Relaxed structures: CuInS2

In CuInS2, one In atom in 10 was replaced by Ni or W. All runs used one cell of 40 atoms, in which the atoms and the lattice relaxed.

Ni substituting for In in CuInS2 (I-42d), 1 in 10, spin-polarized, relaxed in r2SCAN:
{"group": "I-4", "cell": {"a": 12.264, "c": 11.047}, "sites": [["Cu", "2b", 0, 0, 0.5], ["Cu", "2c", 0, 0.5, 0.25], ["Cu", "8g", 0.0955, 0.6985, 0.9924], ["Cu", "8g", 0.0998, 0.2044, 0.7527], ["In", "2a", 0, 0, 0], ["In", "8g", 0.098, 0.2011, 0.2505], ["In", "8g", 0.0998, 0.6939, 0.5075], ["Ni", "2d", 0, 0.5, 0.75], ["S", "8g", 0.0383, 0.8559, 0.6261], ["S", "8g", 0.0388, 0.3502, 0.8613], ["S", "8g", 0.056, 0.3625, 0.3773], ["S", "8g", 0.064, 0.8428, 0.1227], ["S", "8g", 0.2412, 0.253, 0.6237]]}

Ni substituting for In in CuInS2 (I-42d), 1 in 10, spin-polarized, relaxed in PBEsol (doubtful):
{"group": "I-4", "cell": {"a": 12.169, "c": 10.945}, "sites": [["Cu", "2b", 0, 0, 0.5], ["Cu", "2c", 0, 0.5, 0.25], ["Cu", "8g", 0.0956, 0.6985, 0.9918], ["Cu", "8g", 0.0998, 0.2049, 0.7532], ["In", "2a", 0, 0, 0], ["In", "8g", 0.0976, 0.2011, 0.2507], ["In", "8g", 0.1006, 0.693, 0.5083], ["Ni", "2d", 0, 0.5, 0.75], ["S", "8g", 0.0362, 0.8565, 0.6262], ["S", "8g", 0.0369, 0.3507, 0.8593], ["S", "8g", 0.0569, 0.3644, 0.3779], ["S", "8g", 0.0663, 0.8416, 0.1223], ["S", "8g", 0.2391, 0.254, 0.6242]]}

Ni substituting for In in CuInS2 (I-42d), 1 in 10, spin-polarized, relaxed in r2SCAN+rVV10:
{"group": "I-4", "cell": {"a": 12.21, "c": 11.003}, "sites": [["Cu", "2b", 0, 0, 0.5], ["Cu", "2c", 0, 0.5, 0.25], ["Cu", "8g", 0.0954, 0.6986, 0.9923], ["Cu", "8g", 0.1, 0.2043, 0.7526], ["In", "2a", 0, 0, 0], ["In", "8g", 0.0978, 0.2011, 0.2506], ["In", "8g", 0.0998, 0.6936, 0.5078], ["Ni", "2d", 0, 0.5, 0.75], ["S", "8g", 0.0379, 0.856, 0.6261], ["S", "8g", 0.0384, 0.3501, 0.8609], ["S", "8g", 0.0562, 0.3629, 0.3775], ["S", "8g", 0.0645, 0.8425, 0.1226], ["S", "8g", 0.2409, 0.253, 0.6236]]}

Ni substituting for In in CuInS2 (I-42d), 1 in 10, spin-polarized, relaxed in HSE06:
{"group": "I-4", "cell": {"a": 12.328, "c": 11.115}, "sites": [["Cu", "2b", 0, 0, 0.5], ["Cu", "2c", 0, 0.5, 0.25], ["Cu", "8g", 0.0959, 0.6984, 0.9931], ["Cu", "8g", 0.0999, 0.2044, 0.7517], ["In", "2a", 0, 0, 0], ["In", "8g", 0.0977, 0.201, 0.2502], ["In", "8g", 0.0992, 0.6953, 0.5062], ["Ni", "2d", 0, 0.5, 0.75], ["S", "8g", 0.0409, 0.3525, 0.8626], ["S", "8g", 0.0412, 0.8546, 0.6263], ["S", "8g", 0.0547, 0.3597, 0.377], ["S", "8g", 0.0616, 0.8444, 0.1229], ["S", "8g", 0.2443, 0.2521, 0.6234]]}

W substituting for In in CuInS2 (I-42d), 1 in 10, spin-polarized, relaxed in r2SCAN:
{"group": "I-4", "cell": {"a": 12.293, "c": 11.132}, "sites": [["Cu", "2b", 0, 0, 0.5], ["Cu", "2c", 0, 0.5, 0.25], ["Cu", "8g", 0.0983, 0.6972, 0.996], ["Cu", "8g", 0.0989, 0.2024, 0.7531], ["In", "2a", 0, 0, 0], ["In", "8g", 0.0976, 0.2, 0.2509], ["In", "8g", 0.1025, 0.6996, 0.5019], ["S", "8g", 0.0376, 0.8563, 0.6262], ["S", "8g", 0.0401, 0.3491, 0.8658], ["S", "8g", 0.0547, 0.3614, 0.3762], ["S", "8g", 0.0638, 0.8427, 0.1221], ["S", "8g", 0.2391, 0.2567, 0.6277], ["W", "2d", 0, 0.5, 0.75]]}

W substituting for In in CuInS2 (I-42d), 1 in 10, spin-polarized, relaxed in PBEsol:
{"group": "I-4", "cell": {"a": 12.203, "c": 11.047}, "sites": [["Cu", "2b", 0, 0, 0.5], ["Cu", "2c", 0, 0.5, 0.25], ["Cu", "8g", 0.0988, 0.697, 0.996], ["Cu", "8g", 0.099, 0.2022, 0.7535], ["In", "2a", 0, 0, 0], ["In", "8g", 0.0973, 0.1999, 0.2512], ["In", "8g", 0.103, 0.6995, 0.502], ["S", "8g", 0.0356, 0.8572, 0.6263], ["S", "8g", 0.0382, 0.3483, 0.8646], ["S", "8g", 0.0555, 0.3633, 0.3763], ["S", "8g", 0.0658, 0.8416, 0.1216], ["S", "8g", 0.2374, 0.2578, 0.6285], ["W", "2d", 0, 0.5, 0.75]]}

W substituting for In in CuInS2 (I-42d), 1 in 10, spin-polarized, relaxed in r2SCAN+rVV10:
{"group": "I-4", "cell": {"a": 12.233, "c": 11.09}, "sites": [["Cu", "2b", 0, 0, 0.5], ["Cu", "2c", 0, 0.5, 0.25], ["Cu", "8g", 0.0982, 0.6972, 0.9961], ["Cu", "8g", 0.0989, 0.2024, 0.7533], ["In", "2a", 0, 0, 0], ["In", "8g", 0.0975, 0.1999, 0.251], ["In", "8g", 0.1028, 0.6996, 0.5019], ["S", "8g", 0.0372, 0.8564, 0.6261], ["S", "8g", 0.04, 0.3485, 0.8659], ["S", "8g", 0.0548, 0.3618, 0.3763], ["S", "8g", 0.0642, 0.8425, 0.122], ["S", "8g", 0.2388, 0.257, 0.6279], ["W", "2d", 0, 0.5, 0.75]]}

W substituting for In in CuInS2 (I-42d), 1 in 10, spin-polarized, relaxed in HSE06:
{"group": "I-4", "cell": {"a": 12.353, "c": 11.181}, "sites": [["Cu", "2b", 0, 0, 0.5], ["Cu", "2c", 0, 0.5, 0.25], ["Cu", "8g", 0.0985, 0.6974, 0.9967], ["Cu", "8g", 0.0987, 0.202, 0.7525], ["In", "2a", 0, 0, 0], ["In", "8g", 0.0984, 0.1998, 0.2505], ["In", "8g", 0.1022, 0.6995, 0.5015], ["S", "8g", 0.041, 0.8547, 0.6258], ["S", "8g", 0.0426, 0.3512, 0.8676], ["S", "8g", 0.0535, 0.3581, 0.3757], ["S", "8g", 0.0602, 0.8446, 0.1227], ["S", "8g", 0.2417, 0.255, 0.6272], ["W", "2d", 0, 0.5, 0.75]]}

W substituting for In in CuInS2 (I-42d), 1 in 10, spin-polarized, relaxed in HISS:
{"group": "I-4", "cell": {"a": 12.306, "c": 11.126}, "sites": [["Cu", "2b", 0, 0, 0.5], ["Cu", "2c", 0, 0.5, 0.25], ["Cu", "8g", 0.0982, 0.6979, 0.9974], ["Cu", "8g", 0.0989, 0.2023, 0.752], ["In", "2a", 0, 0, 0], ["In", "8g", 0.0987, 0.1998, 0.2503], ["In", "8g", 0.1018, 0.6996, 0.5012], ["S", "8g", 0.0421, 0.8539, 0.6256], ["S", "8g", 0.0442, 0.3508, 0.8696], ["S", "8g", 0.053, 0.3569, 0.3756], ["S", "8g", 0.0589, 0.8455, 0.1235], ["S", "8g", 0.2429, 0.2544, 0.6264], ["W", "2d", 0, 0.5, 0.75]]}
